Relaxed structures: Mo3ReS8

In Mo3ReS8 at 0.5 GPa, every Mo atom was replaced by Ti, V or W. Each began in the structure of Mo3ReS8, and the atoms and the lattice relaxed at 0.5 GPa within its symmetry.

Ti3ReS8 (P-6m2), at 0.5 GPa, spin-polarized, relaxed in PBE+D3(BJ) (GPAW):
{"group": "P-6m2", "cell": {"a": 3.271, "c": 22.993}, "sites": [["Re", "1b", 0, 0, 0.5], ["S", "2g", 0, 0, 0.1869], ["S", "2g", 0, 0, 0.3181], ["S", "2h", "1/3", "2/3", 0.0657], ["S", "2h", "1/3", "2/3", 0.4358], ["Ti", "1a", 0, 0, 0], ["Ti", "2h", "1/3", "2/3", 0.2515]]}

V3ReS8 (P-6m2), at 0.5 GPa, spin-polarized, relaxed in PBE+D3(BJ) (GPAW):
{"group": "P-6m2", "cell": {"a": 3.138, "c": 22.89}, "sites": [["Re", "1b", 0, 0, 0.5], ["S", "2g", 0, 0, 0.1868], ["S", "2g", 0, 0, 0.316], ["S", "2h", "1/3", "2/3", 0.0649], ["S", "2h", "1/3", "2/3", 0.4319], ["V", "1a", 0, 0, 0], ["V", "2h", "1/3", "2/3", 0.2509]]}

W3ReS8 (P-6m2), at 0.5 GPa, spin-polarized, relaxed in PBE+D3(BJ) (GPAW):
{"group": "P-6m2", "cell": {"a": 3.147, "c": 23.955}, "sites": [["Re", "1b", 0, 0, 0.5], ["S", "2g", 0, 0, 0.1856], ["S", "2g", 0, 0, 0.3174], ["S", "2h", "1/3", "2/3", 0.0658], ["S", "2h", "1/3", "2/3", 0.435], ["W", "1a", 0, 0, 0], ["W", "2h", "1/3", "2/3", 0.2515]]}
